Relaxed structures: Ge4SSe2Te

In Ge4SSe2Te, one Se atom in 8 (site 1 of 2) was replaced by Cl or As. All runs used one cell of 32 atoms, in which the atoms and the lattice relaxed.

Ge4SSe2Te (R3m), relaxed in PBE (GPAW):
{"group": "R3m", "cell": {"a": 3.995, "c": 41.471}, "sites": [["Ge", "3a", 0, 0, 0.0024], ["Ge", "3a", 0, 0, 0.2528], ["Ge", "3a", 0, 0, 0.5102], ["Ge", "3a", 0, 0, 0.7519], ["S", "3a", 0, 0, 0.872], ["Se", "3a", 0, 0, 0.3683], ["Se", "3a", 0, 0, 0.619], ["Te", "3a", 0, 0, 0.1235]]}

Cl substituting for Se (site 1 of 2) in Ge4SSe2Te (R3m), 1 in 8, relaxed in PBE (GPAW):
{"group": "R3m", "cell": {"a": 8.007, "c": 41.654}, "sites": [["Cl", "3a", 0, 0, 0.1339], ["Ge", "3a", 0, 0, 0.2476], ["Ge", "3a", 0, 0, 0.4981], ["Ge", "3a", 0, 0, 0.7474], ["Ge", "3a", 0, 0, 0.9886], ["Ge", "9b", 0.0006, 0.5003, 0.7473], ["Ge", "9b", 0.0049, 0.5024, 0.9889], ["Ge", "9b", 0.0118, 0.5059, 0.2477], ["Ge", "9b", 0.0239, 0.5119, 0.5], ["S", "3a", 0, 0, 0.6258], ["S", "9b", 0.1685, 0.3369, 0.9608], ["Se", "3a", 0, 0, 0.8788], ["Se", "9b", 0.168, 0.3359, 0.2148], ["Se", "9b", 0.1681, 0.3363, 0.4657], ["Te", "3a", 0, 0, 0.3761], ["Te", "9b", 0.0001, 0.5001, 0.376]]}

As substituting for Se (site 1 of 2) in Ge4SSe2Te (R3m), 1 in 8, relaxed in PBE (GPAW):
{"group": "R3m", "cell": {"a": 7.935, "c": 41.432}, "sites": [["As", "3a", 0, 0, 0.8713], ["Ge", "3a", 0, 0, 0.0101], ["Ge", "3a", 0, 0, 0.2517], ["Ge", "3a", 0, 0, 0.5023], ["Ge", "3a", 0, 0, 0.753], ["Ge", "9b", 0.0024, 0.5012, 0.7527], ["Ge", "9b", 0.0109, 0.5054, 0.5042], ["Ge", "9b", 0.1675, 0.3349, 0.3424], ["Ge", "9b", 0.1695, 0.3391, 0.5837], ["S", "3a", 0, 0, 0.3711], ["S", "9b", 0.0004, 0.5002, 0.372], ["Se", "3a", 0, 0, 0.1187], ["Se", "9b", 0.0001, 0.5001, 0.1192], ["Se", "9b", 0.167, 0.3339, 0.2023], ["Te", "3a", 0, 0, 0.6227], ["Te", "9b", 0.0009, 0.5004, 0.6232]]}
